Relaxed structures: LaGe

In LaGe, a fraction x of the Ge atoms was replaced by Si. Every composition used one cell of 16 atoms with 8 of these sites, and the atoms and the lattice relaxed.

LaGe (P21/m), relaxed in r2SCAN:
{"group": "P2_1/m", "cell": {"a": 4.627, "b": 4.127, "c": 6.129, "beta": 112.16}, "sites": [["Ge", "2e", 0.4225, 0.25, 0.8452], ["La", "2e", 0.1381, 0.25, 0.2766]]}

LaGe (P21/m), relaxed in PBEsol:
{"group": "P2_1/m", "cell": {"a": 4.554, "b": 4.065, "c": 6.056, "beta": 112.04}, "sites": [["Ge", "2e", 0.4236, 0.25, 0.8467], ["La", "2e", 0.1387, 0.25, 0.2781]]}

LaGe (P21/m), relaxed in HSE03:
{"group": "P2_1/m", "cell": {"a": 4.616, "b": 4.118, "c": 6.127, "beta": 112.12}, "sites": [["Ge", "2e", 0.423, 0.25, 0.8459], ["La", "2e", 0.1383, 0.25, 0.2768]]}

LaGe (started in P21/m), relaxed in HSE06:
{"group": "Cmcm", "cell": {"a": 4.616, "b": 11.34, "c": 4.112}, "sites": [["Ge", "4c", 0, 0.4228, 0.25], ["La", "4c", 0, 0.1384, 0.25]]}

La8SiGe7 (Cm), relaxed in PBEsol:
{"group": "Cm", "cell": {"a": 12.102, "b": 8.099, "c": 9.098, "beta": 112.02}, "sites": [["Ge", "2a", 0.2979, 0, 0.7113], ["Ge", "2a", 0.298, 0, 0.212], ["Ge", "2a", 0.2986, 0.5, 0.2118], ["Ge", "4b", 0.4495, 0.254, 0.7871], ["Ge", "4b", 0.4513, 0.2489, 0.2879], ["La", "2a", 0.0136, 0.5, 0.0678], ["La", "2a", 0.014, 0, 0.5685], ["La", "2a", 0.0146, 0, 0.0704], ["La", "2a", 0.0159, 0.5, 0.5715], ["La", "4b", 0.2355, 0.2516, 0.9293], ["La", "4b", 0.2358, 0.2516, 0.4318], ["Si", "2a", 0.3031, 0.5, 0.7145]]}

La8SiGe7 (Cm), relaxed in HSE03:
{"group": "Cm", "cell": {"a": 12.237, "b": 8.204, "c": 9.225, "beta": 112.13}, "sites": [["Ge", "2a", 0.2967, 0, 0.7106], ["Ge", "2a", 0.2976, 0, 0.2116], ["Ge", "2a", 0.2982, 0.5, 0.2114], ["Ge", "4b", 0.4501, 0.2542, 0.7876], ["Ge", "4b", 0.4518, 0.2489, 0.2883], ["La", "2a", 0.0127, 0.5, 0.0676], ["La", "2a", 0.0132, 0, 0.5682], ["La", "2a", 0.0139, 0, 0.0702], ["La", "2a", 0.0149, 0.5, 0.5711], ["La", "4b", 0.2364, 0.2518, 0.9297], ["La", "4b", 0.2366, 0.2516, 0.432], ["Si", "2a", 0.303, 0.5, 0.7143]]}

La8SiGe7 (Cm), relaxed in HSE06:
{"group": "Cm", "cell": {"a": 12.226, "b": 8.196, "c": 9.227, "beta": 112.16}, "sites": [["Ge", "2a", 0.2964, 0, 0.7104], ["Ge", "2a", 0.2974, 0, 0.2115], ["Ge", "2a", 0.2981, 0.5, 0.2113], ["Ge", "4b", 0.4503, 0.2542, 0.7877], ["Ge", "4b", 0.4519, 0.2489, 0.2884], ["La", "2a", 0.0126, 0.5, 0.0675], ["La", "2a", 0.0132, 0, 0.5682], ["La", "2a", 0.0139, 0, 0.0702], ["La", "2a", 0.0148, 0.5, 0.571], ["La", "4b", 0.2365, 0.2518, 0.9298], ["La", "4b", 0.2367, 0.2516, 0.432], ["Si", "2a", 0.3029, 0.5, 0.7142]]}

La2SiGe (P21/m), relaxed in r2SCAN:
{"group": "P2_1/m", "cell": {"a": 6.109, "b": 4.056, "c": 8.946, "beta": 107.01}, "sites": [["Ge", "2e", 0.3593, 0.75, 0.2136], ["La", "2e", 0.207, 0.25, 0.9289], ["La", "2e", 0.288, 0.75, 0.5682], ["Si", "2e", 0.1409, 0.25, 0.2861]]}

La2SiGe (P21/m), relaxed in PBEsol:
{"group": "P2_1/m", "cell": {"a": 6.036, "b": 3.998, "c": 8.809, "beta": 107.46}, "sites": [["Ge", "2e", 0.3589, 0.75, 0.2142], ["La", "2e", 0.2085, 0.25, 0.9286], ["La", "2e", 0.2861, 0.75, 0.5684], ["Si", "2e", 0.1419, 0.25, 0.2856]]}

La2SiGe (P21/m), relaxed in HSE03:
{"group": "P2_1/m", "cell": {"a": 6.099, "b": 4.051, "c": 8.921, "beta": 107.13}, "sites": [["Ge", "2e", 0.3596, 0.75, 0.2136], ["La", "2e", 0.2065, 0.25, 0.9289], ["La", "2e", 0.2882, 0.75, 0.568], ["Si", "2e", 0.1406, 0.25, 0.2862]]}

La2SiGe (P21/m), relaxed in HSE06:
{"group": "P2_1/m", "cell": {"a": 6.093, "b": 4.049, "c": 8.918, "beta": 107.06}, "sites": [["Ge", "2e", 0.3598, 0.75, 0.2135], ["La", "2e", 0.2065, 0.25, 0.929], ["La", "2e", 0.2884, 0.75, 0.568], ["Si", "2e", 0.1403, 0.25, 0.2863]]}

La8Si7Ge (Cm), relaxed in PBEsol:
{"group": "Cm", "cell": {"a": 12.049, "b": 7.904, "c": 9.011, "beta": 111.88}, "sites": [["Ge", "2a", 0.197, 0, 0.2859], ["La", "2a", 0.483, 0, 0.9284], ["La", "2a", 0.4833, 0.5, 0.4294], ["La", "2a", 0.4837, 0.5, 0.93], ["La", "2a", 0.4847, 0, 0.4314], ["La", "4b", 0.2665, 0.2515, 0.0689], ["La", "4b", 0.2665, 0.2515, 0.5717], ["Si", "2a", 0.1919, 0.5, 0.7836], ["Si", "2a", 0.1923, 0.5, 0.2832], ["Si", "2a", 0.1927, 0, 0.7835], ["Si", "4b", 0.0553, 0.2537, 0.2154], ["Si", "4b", 0.0574, 0.2492, 0.7164]]}

La8Si7Ge (Cm), relaxed in HSE03:
{"group": "Cm", "cell": {"a": 12.169, "b": 8.003, "c": 9.161, "beta": 112.07}, "sites": [["Ge", "2a", 0.198, 0, 0.2865], ["La", "2a", 0.4843, 0, 0.9289], ["La", "2a", 0.4848, 0.5, 0.4297], ["La", "2a", 0.4853, 0.5, 0.9309], ["La", "2a", 0.4861, 0, 0.4319], ["La", "4b", 0.2651, 0.2515, 0.0685], ["La", "4b", 0.2651, 0.2517, 0.571], ["Si", "2a", 0.1923, 0.5, 0.2832], ["Si", "2a", 0.1927, 0.5, 0.784], ["Si", "2a", 0.1935, 0, 0.7838], ["Si", "4b", 0.0546, 0.2542, 0.215], ["Si", "4b", 0.0567, 0.2491, 0.716]]}

La8Si7Ge (Cm), relaxed in HSE06:
{"group": "Cm", "cell": {"a": 12.158, "b": 8.002, "c": 9.166, "beta": 112.11}, "sites": [["Ge", "2a", 0.1983, 0, 0.2868], ["La", "2a", 0.4844, 0, 0.9289], ["La", "2a", 0.485, 0.5, 0.4297], ["La", "2a", 0.4855, 0.5, 0.9311], ["La", "2a", 0.4862, 0, 0.4319], ["La", "4b", 0.2649, 0.2515, 0.0686], ["La", "4b", 0.265, 0.2518, 0.5709], ["Si", "2a", 0.1925, 0.5, 0.2832], ["Si", "2a", 0.193, 0.5, 0.7842], ["Si", "2a", 0.1939, 0, 0.784], ["Si", "4b", 0.0544, 0.2542, 0.2149], ["Si", "4b", 0.0563, 0.2491, 0.7158]]}

LaSi (P21/m), relaxed in r2SCAN:
{"group": "P2_1/m", "cell": {"a": 4.595, "b": 3.988, "c": 6.097, "beta": 112.09}, "sites": [["La", "2e", 0.14, 0.25, 0.2813], ["Si", "2e", 0.4326, 0.25, 0.8648]]}

LaSi (P21/m), relaxed in PBEsol:
{"group": "P2_1/m", "cell": {"a": 4.497, "b": 3.936, "c": 6.022, "beta": 111.85}, "sites": [["La", "2e", 0.1408, 0.25, 0.2833], ["Si", "2e", 0.433, 0.25, 0.8652]]}

LaSi (P21/m), relaxed in HSE03:
{"group": "P2_1/m", "cell": {"a": 4.571, "b": 3.985, "c": 6.081, "beta": 112.04}, "sites": [["La", "2e", 0.1396, 0.25, 0.2804], ["Si", "2e", 0.4322, 0.25, 0.864]]}

LaSi (P21/m), relaxed in HSE06:
{"group": "P2_1/m", "cell": {"a": 4.574, "b": 3.985, "c": 6.076, "beta": 112.08}, "sites": [["La", "2e", 0.1395, 0.25, 0.2801], ["Si", "2e", 0.4319, 0.25, 0.8634]]}
